Relaxed structures: Ge5Si7

One point defect at a time was put into Ge5Si7: Si vacancy (next to 1 Ge and 3 Si); Ge vacancy (site 2 of 5). The perfect cell has 24 atoms. Its lattice was held, and the atoms relaxed.

A neutral Si vacancy (next to 1 Ge and 3 Si) in Ge5Si7 (R3), 24-atom cell, spin-polarized, relaxed in PBEsol (GPAW):
23
Lattice="3.3763 -5.8479 0 3.3763 5.8479 0 -3.3763 -1.9493 12.8762" pbc="T T T"
Si 1.162 -1.913 0.454
Si 4.515 -0.05 0.454
Si 1.075 1.962 0.454
Si 1.115 -1.905 2.852
Si 4.545 -0.014 2.852
Si 1.092 1.918 2.852
Ge 3.376 1.949 3.626
Ge 3.376 -1.949 3.674
Ge 0 0 3.893
Ge 3.376 1.949 6.114
Ge 3.376 -1.949 6.156
Si 1.536 -5.837 6.741
Si 0.91 -1.599 6.741
Si 0.93 1.588 6.741
Si 1.188 -5.835 9.122
Si 1.083 -1.901 9.122
Si 1.105 1.889 9.122
Ge 3.376 -1.949 9.903
Ge 0 -3.899 9.983
Ge 0 0 10.12
Ge 3.376 -1.949 12.414
Si 0 -3.899 12.475
Ge 0 0 12.587

A neutral Ge vacancy (site 2 of 5) in Ge5Si7 (R3), 24-atom cell, spin-polarized, relaxed in PBEsol (GPAW):
23
Lattice="3.3763 -5.8479 0 3.3763 5.8479 0 -3.3763 -1.9493 12.8762" pbc="T T T"
Si 1.147 -1.984 0.344
Si 4.461 -0.001 0.344
Si 1.145 1.985 0.344
Si 1.128 -1.978 2.744
Si 4.475 0.012 2.744
Si 1.149 1.966 2.744
Ge 0 0 3.547
Ge 3.376 -1.949 3.636
Ge 3.376 1.949 3.666
Si 0 0 5.983
Ge 3.376 -1.949 6.173
Ge 3.376 1.949 6.182
Si 1.228 -5.848 6.965
Si 1.074 -1.86 6.965
Si 1.074 1.86 6.965
Si 1.541 -5.845 9.36
Si 0.915 -1.591 9.36
Si 0.92 1.588 9.36
Ge 0 -3.899 9.991
Ge 3.376 -1.949 9.958
Ge 0 0 12.207
Si 0 -3.899 12.437
Ge 3.376 -1.949 12.445
